Relaxed structures: BaPd3Ge

In BaPd3Ge, every Ba atom was replaced by Ca, Sr or La. Each began in the structure of BaPd3Ge, and the atoms and the lattice relaxed within its symmetry.

BaPd3Ge (Imma), relaxed in PBEsol:
{"group": "Imma", "cell": {"a": 5.686, "b": 9.272, "c": 8.033}, "sites": [["Ba", "4e", 0, 0.25, 0.4489], ["Ge", "4a", 0, 0, 0], ["Pd", "4e", 0, 0.25, 0.8818], ["Pd", "8g", 0.25, 0.0298, 0.75]]}

BaPd3Ge (Imma), relaxed in r2SCAN+rVV10:
{"group": "Imma", "cell": {"a": 5.731, "b": 9.321, "c": 8.026}, "sites": [["Ba", "4e", 0, 0.25, 0.4457], ["Ge", "4a", 0, 0, 0], ["Pd", "4e", 0, 0.25, 0.8861], ["Pd", "8g", 0.25, 0.0317, 0.75]]}

BaPd3Ge (Imma), relaxed in HSE06:
{"group": "Imma", "cell": {"a": 5.849, "b": 9.434, "c": 7.941}, "sites": [["Ba", "4e", 0, 0.25, 0.4498], ["Ge", "4a", 0, 0, 0], ["Pd", "4e", 0, 0.25, 0.8957], ["Pd", "8g", 0.25, 0.0341, 0.75]]}

CaPd3Ge (Imma), relaxed in PBEsol:
{"group": "Imma", "cell": {"a": 5.45, "b": 7.64, "c": 8.548}, "sites": [["Ca", "4e", 0, 0.25, 0.5023], ["Ge", "4a", 0, 0, 0], ["Pd", "4e", 0, 0.25, 0.8283], ["Pd", "8g", 0.25, 0.0539, 0.25]]}

CaPd3Ge (Imma), relaxed in r2SCAN+rVV10:
{"group": "Imma", "cell": {"a": 5.463, "b": 7.747, "c": 8.521}, "sites": [["Ca", "4e", 0, 0.25, 0.501], ["Ge", "4a", 0, 0, 0], ["Pd", "4e", 0, 0.25, 0.8315], ["Pd", "8g", 0.25, 0.0506, 0.25]]}

CaPd3Ge (Imma), relaxed in HSE06 (doubtful: it relaxed to a cell whose proportions differ from the given one's by over 8%):
{"group": "Imma", "cell": {"a": 5.596, "b": 8.468, "c": 8.197}, "sites": [["Ca", "4e", 0, 0.25, 0.4861], ["Ge", "4a", 0, 0, 0], ["Pd", "4e", 0, 0.25, 0.8552], ["Pd", "8g", 0.25, 0.0156, 0.25]]}

SrPd3Ge (Imma), relaxed in PBEsol:
{"group": "Imma", "cell": {"a": 5.597, "b": 9.017, "c": 8.057}, "sites": [["Ge", "4a", 0, 0, 0], ["Pd", "4e", 0, 0.25, 0.8721], ["Pd", "8g", 0.25, 0.0182, 0.75], ["Sr", "4e", 0, 0.25, 0.46]]}

SrPd3Ge (Imma), relaxed in r2SCAN+rVV10:
{"group": "Imma", "cell": {"a": 5.61, "b": 9.019, "c": 8.092}, "sites": [["Ge", "4a", 0, 0, 0], ["Pd", "4e", 0, 0.25, 0.8735], ["Pd", "8g", 0.25, 0.0176, 0.75], ["Sr", "4e", 0, 0.25, 0.4587]]}

SrPd3Ge (Imma), relaxed in HSE06:
{"group": "Imma", "cell": {"a": 5.74, "b": 9.162, "c": 7.977}, "sites": [["Ge", "4a", 0, 0, 0], ["Pd", "4e", 0, 0.25, 0.8849], ["Pd", "8g", 0.25, 0.0218, 0.75], ["Sr", "4e", 0, 0.25, 0.4612]]}

LaPd3Ge (Imma), relaxed in r2SCAN+rVV10:
{"group": "Imma", "cell": {"a": 5.456, "b": 8.678, "c": 8.342}, "sites": [["Ge", "4a", 0, 0, 0], ["La", "4e", 0, 0.25, 0.4708], ["Pd", "4e", 0, 0.25, 0.8499], ["Pd", "8g", 0.25, 0.0101, 0.25]]}

LaPd3Ge (Imma), relaxed in HSE06:
{"group": "Imma", "cell": {"a": 5.535, "b": 8.726, "c": 8.299}, "sites": [["Ge", "4a", 0, 0, 0], ["La", "4e", 0, 0.25, 0.4747], ["Pd", "4e", 0, 0.25, 0.8536], ["Pd", "8g", 0.25, 0.0115, 0.25]]}

CaPd3Ge (Imma), held on the lattice of BaPd3Ge, relaxed in r2SCAN:
{"group": "Imma", "cell": {"a": 5.775, "b": 9.392, "c": 8.034}, "sites": [["Ca", "4e", 0, 0.25, 0.4854], ["Ge", "4a", 0, 0, 0], ["Pd", "4e", 0, 0.25, 0.8876], ["Pd", "8g", 0.25, 0.0279, 0.75]]}

CaPd3Ge (Imma), held on the lattice of BaPd3Ge, relaxed in PBEsol:
{"group": "Imma", "cell": {"a": 5.686, "b": 9.271, "c": 8.033}, "sites": [["Ca", "4e", 0, 0.25, 0.4824], ["Ge", "4a", 0, 0, 0], ["Pd", "4e", 0, 0.25, 0.8805], ["Pd", "8g", 0.25, 0.0243, 0.75]]}

CaPd3Ge (Imma), held on the lattice of BaPd3Ge, relaxed in r2SCAN+rVV10:
{"group": "Imma", "cell": {"a": 5.73, "b": 9.321, "c": 8.027}, "sites": [["Ca", "4e", 0, 0.25, 0.4799], ["Ge", "4a", 0, 0, 0], ["Pd", "4e", 0, 0.25, 0.8838], ["Pd", "8g", 0.25, 0.0251, 0.75]]}

CaPd3Ge (Imma), held on the lattice of BaPd3Ge, relaxed in HSE06:
{"group": "Imma", "cell": {"a": 5.848, "b": 9.437, "c": 7.941}, "sites": [["Ca", "4e", 0, 0.25, 0.4902], ["Ge", "4a", 0, 0, 0], ["Pd", "4e", 0, 0.25, 0.896], ["Pd", "8g", 0.25, 0.0288, 0.75]]}
